Relaxed structures: RuIr2Co

Films of RuIr2Co with (110) faces were cut to different thicknesses. Each has the bulk's composition, and bare surfaces. The in-plane lattice was held at the bulk's, and all atoms relaxed.

RuIr2Co (P4/mmm), spin-polarized, relaxed in PBEsol:
{"group": "P4/mmm", "cell": {"a": 2.665, "c": 7.306}, "sites": [["Co", "1a", 0, 0, 0], ["Ir", "2h", 0.5, 0.5, 0.2415], ["Ru", "1b", 0, 0, 0.5]]}

RuIr2Co (P4/mmm), spin-polarized, relaxed in r2SCAN (doubtful):
{"group": "P4/mmm", "cell": {"a": 2.693, "c": 7.318}, "sites": [["Co", "1a", 0, 0, 0], ["Ir", "2h", 0.5, 0.5, 0.2424], ["Ru", "1b", 0, 0, 0.5]]}

The (110) surface of RuIr2Co (P4/mmm), 3.8 Å film, spin-polarized, relaxed in PBEsol:
8
Lattice="7.3065 0 0 0 3.7692 0 0 0 14.8846" pbc="T T F"
Ir 1.735 0 6.576
Ir 5.572 0 6.576
Co 0 1.885 6.605
Ru 3.653 1.885 6.638
Ru 3.653 0 8.246
Co 0 0 8.28
Ir 1.735 1.885 8.309
Ir 5.572 1.885 8.309

The (110) surface of RuIr2Co (P4/mmm), 3.8 Å film, spin-polarized, relaxed in r2SCAN (doubtful):
8
Lattice="7.3186 0 0 0 3.8087 0 0 0 14.8846" pbc="T T F"
Co 0 1.904 6.472
Ir 1.708 0 6.564
Ir 5.611 0 6.564
Ru 3.659 1.904 6.67
Ru 3.659 0 8.215
Ir 1.708 1.904 8.321
Ir 5.611 1.904 8.321
Co 0 0 8.412

The (110) surface of RuIr2Co (P4/mmm), 5.7 Å film, spin-polarized, relaxed in PBEsol:
12
Lattice="7.3065 0 0 0 3.7692 0 0 0 16.7692" pbc="T T F"
Ir 1.74 0 6.582
Ir 5.567 0 6.582
Co 0 1.885 6.637
Ru 3.653 1.885 6.555
Co 0 0 8.385
Ru 3.653 0 8.385
Ir 1.796 1.885 8.385
Ir 5.51 1.885 8.385
Co 0 1.885 10.132
Ir 1.74 0 10.187
Ir 5.567 0 10.187
Ru 3.653 1.885 10.214

The (110) surface of RuIr2Co (P4/mmm), 5.7 Å film, spin-polarized, relaxed in r2SCAN (doubtful):
12
Lattice="7.3186 0 0 0 3.8087 0 0 0 16.7692" pbc="T T F"
Co 0 1.904 6.538
Ir 1.766 0 6.558
Ir 5.553 0 6.558
Ru 3.659 1.904 6.556
Co 0 0 8.385
Ru 3.659 0 8.385
Ir 1.804 1.904 8.385
Ir 5.515 1.904 8.385
Ir 1.766 0 10.211
Ir 5.553 0 10.211
Co 0 1.904 10.231
Ru 3.659 1.904 10.213

The (110) surface of RuIr2Co (P4/mmm), 7.5 Å film, spin-polarized, relaxed in PBEsol:
16
Lattice="7.3065 0 0 0 3.7692 0 0 0 18.6538" pbc="T T F"
Ir 1.687 0 6.576
Ir 5.619 0 6.576
Ru 3.653 1.885 6.552
Co 0 1.885 6.666
Ru 3.653 0 8.241
Co 0 0 8.414
Ir 1.809 1.885 8.382
Ir 5.498 1.885 8.382
Co 0 1.885 10.24
Ir 1.809 0 10.272
Ir 5.498 0 10.272
Ru 3.653 1.885 10.413
Co 0 0 11.988
Ru 3.653 0 12.102
Ir 1.687 1.885 12.078
Ir 5.619 1.885 12.078

The (110) surface of RuIr2Co (P4/mmm), 7.5 Å film, spin-polarized, relaxed in r2SCAN (doubtful):
16
Lattice="7.3186 0 0 0 3.8087 0 0 0 18.6538" pbc="T T F"
Ir 1.689 0 6.54
Ir 5.629 0 6.54
Ru 3.659 1.904 6.546
Co 0 1.904 6.566
Ru 3.659 0 8.218
Co 0 0 8.437
Ir 1.812 1.904 8.367
Ir 5.507 1.904 8.367
Co 0 1.904 10.217
Ir 1.812 0 10.286
Ir 5.507 0 10.286
Ru 3.659 1.904 10.436
Co 0 0 12.087
Ru 3.659 0 12.108
Ir 1.689 1.904 12.114
Ir 5.629 1.904 12.114
